Tetragonal Dy4FeBi2 from first principles

The starting structure is that of La4PbSb2 (I-42d), with La replaced by Dy, Pb replaced by Fe, and Sb replaced by Bi.

VASP relaxed the atoms and the lattice in PBE, with PBE PAW potentials (Fe_pv, Dy_3, Bi), a 520 eV cutoff, Gaussian smearing of 0.1 eV and 4×4×4 k-points along the computed cell's own vectors. The spins are collinear and spin–orbit coupling is left out, so no moment has an orbital part. An atom's moment is the part within a sphere round it, so the atoms' moments needn't add up to the cell's. In a test, a search of spin orders like the one below ended with antiparallel spins for three in four known antiferromagnets, and with parallel ones for seven in eight ferromagnets.

Computing times, on virtual CPUs of a shared Intel Xeon server
Method | k-points | Work | Runs | Total CPU time
PBE (VASP) | 4×4×4 | 1 cell of 14 atoms, relaxed | 9 | 16 h
A total includes any relaxation, mostly from another method's geometry, and further runs for band edges, spin states, other properties or references, whose cells and meshes can differ.

A machine-learned potential finds that the relaxed structure, once disturbed, distorts and gains about 9 meV per atom or more. The 4f electrons of Dy are frozen in the core, as in Dy³⁺, so no computed moment includes theirs. By Hund's rules the free ion has 10 μB, from spin and orbit together, and a crystal's field can lower that. The PBE formation energy is against the pure elements, each relaxed by the same method, and has no fitted corrections. In a test on known compounds, such values lay typically 0.05 eV per atom from measured enthalpies, and over 0.18 in one case of ten. It doesn't show whether the crystal is stable against other compounds.

Net spin moment of the 14-atom cell, without the 4f electrons of Dy: PBE gives 0.03 μB
Formation energy: PBE gives −0.367 eV/atom
Volume: PBE gives 27.26 Å³ per atom

In PBE the state given has no atom with a moment of 0.1 μB or more, and no gap or one of under 0.1 eV. Its spins started with sizes of 3 μB on Fe. The crystal was first relaxed from a start with parallel spins, and two other patterns of signs were then tried at that geometry. The first state is the one given. The nearest other had no atom with a moment of 0.1 μB or more, with a net moment of 0.00 μB for this cell, and lay within 1 meV per atom of Fe of it, above or below. So small a difference leaves the true order open. The relaxation kept the symmetry of the atoms and their starting spins. Any distortions of under 0.02 Å were then averaged out.

The crystal is tetragonal (I-42d). Its 14-atom cell in POSCAR format:
Dy4FeBi2
1.0
-4.4129 4.4129 4.8987
4.4129 -4.4129 4.8987
4.4129 4.4129 -4.8987
Fe Dy Bi
2 8 4
Direct
0.25 0.75 0.5
0.5 0.5 0
0.4789 0.8294 0.2196
0.6098 0.2593 0.7804
0.1402 0.4206 0.1495
0.2711 0.9907 0.8505
0.5794 0.7289 0.7196
0.0093 0.8598 0.2804
0.1706 0.3902 0.6495
0.7407 0.5211 0.3505
0.875 0.0224 0.6474
0.375 0.2276 0.3526
0.9776 0.625 0.8526
0.7724 0.125 0.1474

Spin moments in μB, without the 4f electrons of Dy, in the same order of atoms:
PBE: 0.09 0.09 −0.01 −0.01 −0.01 −0.01 −0.01 −0.01 −0.01 −0.01 0.00 0.00 0.00 0.00